Hf6Nb2CrIn3 (Cmmm)

Hf6Nb2CrIn3 was built from Hf2CrIn (P4/mmm) by replacing 66.7% of the Cr by Nb in an ordered pattern.

We optimised the atoms and lattice with plane-wave r2SCAN, keeping the symmetry. For comparison we relaxed it with the hybrid HSEsol and PBEsol.

Computing times, on virtual CPUs of a shared AMD EPYC server
Method | k-points | One run
r2SCAN | 7×4×7 | 70 s on 2 CPUs
PBEsol | 7×4×7 | 2 min on 1 CPU
r2SCAN+rVV10 | 7×4×7 | 56 s on 2 CPUs
HSEsol | 7×4×7 | 2.2 min on 12 CPUs
One run is the wall time to compute the 12-atom cell from scratch, at fixed geometry with those k-points, plus any analysis of its bands, orbitals and charges, which differs between methods.

The properties listed below are for a state with no moment on Cr. HSEsol tends to make a metal's bands too wide and its moments too large, so a GGA is often nearer to measurement. HSEsol is HSE06's screened hybrid on PBEsol in place of PBE. The density of states is a broadened average over interpolated bands, and can be 20% or more from the value at the Fermi level itself.

Property | r2SCAN | HSEsol | PBEsol
Formation energy (eV/atom) | −0.125 | n/a | −0.119
Volume per atom (Å³) | 20.28 | 19.86 | 19.72
Bulk modulus (GPa) | n/a | n/a | 122
Density of states within 0.4 eV of E_F (states/eV per atom) | 0.80 | 0.56 | 0.87
Shear modulus (GPa) | n/a | n/a | 55
Debye temperature from elasticity (K) | n/a | n/a | 268

It has no band gap in r2SCAN, and the states at the Fermi level are mainly Hf d and Nb d. It has none in HSEsol either. The machine-learned potential MACE-MPA-0 disagrees on the shear modulus, giving 39 GPa.

At 0 K, r2SCAN finds no imaginary vibration at the zone centre. Its r2SCAN energy of mixing from Hf2CrIn and Hf2NbIn in the P4/mmm structure is +15 meV/atom.

The crystal is orthorhombic (Cmmm). Its primitive cell in extended XYZ format, in Å:
12
Lattice="-3.4674 0 3.4674 0 -6.7562 0 3.4606 0 6.928" pbc="T T T"
Nb 1.711 0 8.646
Nb 1.745 0 5.212
Cr -1.736 0 5.199
In 1.708 -3.378 8.643
In -1.736 -3.378 5.199
In 1.748 -3.378 5.216
Hf -3.413 -5.227 3.522
Hf -0.002 -5.244 3.465
Hf -0.059 -5.227 6.876
Hf -3.413 -1.529 3.522
Hf -0.002 -1.512 3.465
Hf -0.059 -1.529 6.876